Crystal record: Ti6Sn2O (Fm-3m)

The starting structure is a calculated one from the Alexandria database (agm005776221).

Method
Our DFT code relaxed the cell in r2SCAN, with our DFT code's soft PAW datasets, plane waves to 500 eV, Gaussian smearing of 0.1 eV. That geometry also served for the hybrid HSE06 (our DFT code). A copy was also relaxed with PBEsol (our DFT code) and the machine-learned potential SevenNet-l3i5.

Computing times, on virtual CPUs of a shared Intel Xeon server
Method | k-points | One run
r2SCAN (our DFT code) | 6×6×6 | 48 s on 1 CPU
r2SCAN (VASP) | 6×6×6 | not given
PBEsol (our DFT code) | 6×6×6 | 32 s on 1 CPU
r2SCAN+D3(BJ) (our DFT code) | 6×6×6 | 26 s on 1 CPU
HSE06 (our DFT code) | 6×6×6 | 77 s on 4 CPUs
SevenNet-l3i5 | n/a | under 1 s on 1 CPU
PBEsol+DMFT (w2dynamics) | 6×6×6 | not given
One run is the wall time to compute the 9-atom cell from scratch, at fixed geometry with those k-points, plus any analysis of its bands, orbitals and charges, which differs between methods. DMFT's k-points and times are for primitive cells, which can have fewer atoms, and one run covers its bands and all the iterations of its loop.

HSE06 tends to make a metal's bands too wide and its moments too large, so a GGA is often nearer to measurement. The density of states is a broadened average over interpolated bands, and can be 20% or more from the value at the Fermi level itself.

Structure
The crystal is cubic (Fm-3m). Its primitive cell in fractional coordinates:
a, b, c = 5.886, 5.886, 5.886 Å; α, β, γ = 60°, 60°, 60°
O 0 0 0
Ti 0.7432 0.2568 0.2568
Ti 0.2568 0.7432 0.7432
Ti 0.2568 0.7432 0.2568
Ti 0.7432 0.2568 0.7432
Ti 0.2568 0.2568 0.7432
Ti 0.7432 0.7432 0.2568
Sn 0.25 0.25 0.25
Sn 0.75 0.75 0.75

Properties
Property | Method and value
Formation energy (eV/atom) | r2SCAN gives −0.870, PBEsol gives −0.894, SevenNet-l3i5 gives −0.968
Volume per atom (Å³) | r2SCAN gives 16.02, PBEsol gives 15.61, SevenNet-l3i5 gives 16.19
Density of states at E_F (states/eV per atom) | r2SCAN gives 1.23, HSE06 gives 1.05, PBEsol gives 1.24
Highest phonon at Γ (cm⁻¹) | PBEsol gives 458, SevenNet-l3i5 gives 335

It has no band gap in r2SCAN, and the states at the Fermi level are mainly Ti d. It has none in HSE06 either. Dynamical mean-field theory (PBEsol+DMFT in w2dynamics; U = 4.6 eV and J = 0.57 eV on Ti d; a static U of 8 eV on O p) describes the paramagnet at 600 K. Such results depend on U and J, and some true Mott insulators stay metals. The paramagnet is a Fermi liquid. It has a mass enhancement of 1.4 and no large unscreened d moment.

Stability
At 0 K, PBEsol finds it unstable against strain.